Relaxed structures: HgCN2

In HgCN2, a fraction x of the N atoms was replaced by P. Every composition used one cell of 16 atoms with 8 of these sites, and the atoms and the lattice relaxed.

Hg4C4PN7 (P1), relaxed in rVV10 (our DFT code):
16
Lattice="5.4373 -0.0074 0.3446 -0.0147 7.194 -0.2261 -2.3628 -0.2057 6.9063" pbc="T T T"
N 1.347 4.524 0.928
P 0.665 0.882 1.088
C 2.377 4.536 1.538
Hg 4.679 2.772 1.841
Hg 4.787 6.194 1.955
N 3.465 4.523 2.237
C 1.724 1.139 2.474
N 2.568 1.39 3.249
N 0.388 5.96 4.252
N -0.508 2.387 4.848
C 1.473 5.946 4.761
Hg -1.603 0.541 5.029
Hg -1.707 4.142 4.977
N 2.619 5.945 5.354
C 0.582 2.455 5.539
N 1.622 2.509 6.128

HgCPN (P21/m), relaxed in rVV10 (our DFT code):
{"group": "P2_1/m", "cell": {"a": 4.143, "b": 7.191, "c": 5.947, "beta": 109.43}, "sites": [["C", "2e", 0.3781, 0.75, 0.5279], ["Hg", "2b", 0.5, 0, 0], ["N", "2e", 0.1724, 0.75, 0.3359], ["P", "2e", 0.2786, 0.25, 0.1958]]}

HgCPN (P21/m), relaxed in optPBE-vdW (VASP):
{"group": "P2_1/m", "cell": {"a": 4.267, "b": 7.231, "c": 6.05, "beta": 110.08}, "sites": [["C", "2e", 0.3658, 0.75, 0.5341], ["Hg", "2b", 0.5, 0, 0], ["N", "2e", 0.1595, 0.75, 0.3455], ["P", "2e", 0.2933, 0.25, 0.1957]]}

HgCPN (P21/m), relaxed in LDA (SIESTA):
{"group": "P2_1/m", "cell": {"a": 3.877, "b": 6.939, "c": 5.545, "beta": 104.26}, "sites": [["C", "2e", 0.4768, 0.25, 0.4545], ["Hg", "2b", 0.5, 0, 0], ["N", "2e", 0.3338, 0.75, 0.3386], ["P", "2e", 0.1744, 0.25, 0.1594]]}

Hg2C2P3N (P21), relaxed in rVV10 (our DFT code):
{"group": "P2_1", "cell": {"a": 5.993, "b": 7.496, "c": 8.218, "beta": 100.46}, "sites": [["C", "2a", 0.4384, 0.4251, 0.5209], ["C", "2a", 0.4586, 0.576, 0.0392], ["Hg", "2a", 0.0007, 0.6763, 0.4873], ["Hg", "2a", 0.0092, 0.3183, 0.0036], ["N", "2a", 0.361, 0.077, 0.8755], ["P", "2a", 0.1908, 0.4177, 0.3772], ["P", "2a", 0.2047, 0.5716, 0.889], ["P", "2a", 0.3351, 0.938, 0.3456]]}

HgCP2 (P21/c), relaxed in rVV10 (our DFT code):
{"group": "P2_1/c", "cell": {"a": 6.154, "b": 7.644, "c": 8.063, "beta": 94.94}, "sites": [["C", "4e", 0.4336, 0.6498, 0.2627], ["Hg", "4e", 0.0113, 0.596, 0.7489], ["P", "4e", 0.2018, 0.6474, 0.127], ["P", "4e", 0.3572, 0.1551, 0.1072]]}

HgCP2 (P21/c), relaxed in optPBE-vdW (VASP):
{"group": "P2_1/c", "cell": {"a": 6.357, "b": 7.507, "c": 8.628, "beta": 100.53}, "sites": [["C", "4e", 0.4209, 0.6886, 0.2749], ["Hg", "4e", 0.0068, 0.5578, 0.751], ["P", "4e", 0.1881, 0.6888, 0.1355], ["P", "4e", 0.3629, 0.1948, 0.1009]]}
